Relaxed structures: NbIr8

Films of NbIr8 were cut with (100) or (110) faces. Each has the bulk's composition, and bare surfaces. Indices refer to the conventional cell of the ordered crystal (I4/mmm). On the cubic axes of the simpler crystal in which Nb and Ir aren't told apart, (100) is of the type {110} and (110) is of the type {100}. The in-plane lattice was held at the bulk's, and all atoms relaxed.

The (100) surface of NbIr8 (I4/mmm), 8.2 Å film, relaxed in r2SCAN:
18
Lattice="8.214 0 0 0 3.8724 0 0 0 19.8273" pbc="T T F"
Ir 0 0 6.639
Ir 2.742 0 6.589
Ir 5.472 0 6.589
Nb 4.107 1.936 7.817
Ir 1.364 1.936 7.895
Ir 6.85 1.936 7.895
Ir 0 0 9.22
Ir 2.766 0 9.184
Ir 5.448 0 9.184
Ir 1.341 1.936 10.643
Ir 4.107 1.936 10.607
Ir 6.873 1.936 10.643
Ir 2.743 0 11.933
Ir 5.471 0 11.933
Nb 0 0 12.01
Ir 1.365 1.936 13.238
Ir 4.107 1.936 13.188
Ir 6.849 1.936 13.238

The (100) surface of NbIr8 (I4/mmm), 8.2 Å film, relaxed in PBEsol:
18
Lattice="8.1805 0 0 0 3.8556 0 0 0 19.8273" pbc="T T F"
Ir 2.729 0 6.608
Ir 5.452 0 6.608
Ir 0 0 6.653
Nb 4.09 1.928 7.812
Ir 1.356 1.928 7.902
Ir 6.825 1.928 7.902
Ir 0 0 9.231
Ir 2.747 0 9.2
Ir 5.433 0 9.2
Ir 1.343 1.928 10.627
Ir 4.09 1.928 10.596
Ir 6.837 1.928 10.627
Ir 2.735 0 11.926
Ir 5.446 0 11.926
Nb 0 0 12.016
Ir 1.362 1.928 13.219
Ir 4.09 1.928 13.175
Ir 6.819 1.928 13.219

The (110) surface of NbIr8 (I4/mmm), 11.6 Å film, relaxed in r2SCAN:
18
Lattice="6.1224 0.0002 0 -1.2248 3.6736 0 0 0 22.6314" pbc="T T F"
Ir 0 0 6.554
Ir 3.652 1.217 6.585
Ir 1.246 2.456 6.585
Ir 1.818 0.606 8.412
Nb -0.612 1.837 8.377
Ir 3.079 3.068 8.412
Ir 0 0 10.328
Ir 3.672 1.224 10.348
Ir 1.225 2.449 10.348
Ir 1.838 0.613 12.283
Ir -0.612 1.837 12.304
Ir 3.06 3.061 12.283
Ir 3.692 1.231 14.22
Ir 1.206 2.443 14.22
Nb 0 0 14.254
Ir 1.858 0.62 16.046
Ir 3.039 3.054 16.046
Ir -0.612 1.837 16.077

The (110) surface of NbIr8 (I4/mmm), 11.6 Å film, relaxed in PBEsol:
18
Lattice="6.0973 0.0007 0 -1.2195 3.6577 0 0 0 22.6314" pbc="T T F"
Ir 0 0 6.573
Ir 3.64 1.214 6.6
Ir 1.237 2.445 6.6
Ir 1.817 0.606 8.424
Nb -0.61 1.829 8.384
Ir 3.061 3.053 8.424
Ir 0 0 10.337
Ir 3.658 1.22 10.352
Ir 1.219 2.439 10.352
Ir 1.829 0.61 12.279
Ir -0.61 1.829 12.294
Ir 3.049 3.049 12.279
Nb 0 0 14.247
Ir 3.67 1.224 14.207
Ir 1.207 2.435 14.207
Ir 1.847 0.616 16.031
Ir 3.031 3.043 16.031
Ir -0.61 1.829 16.058
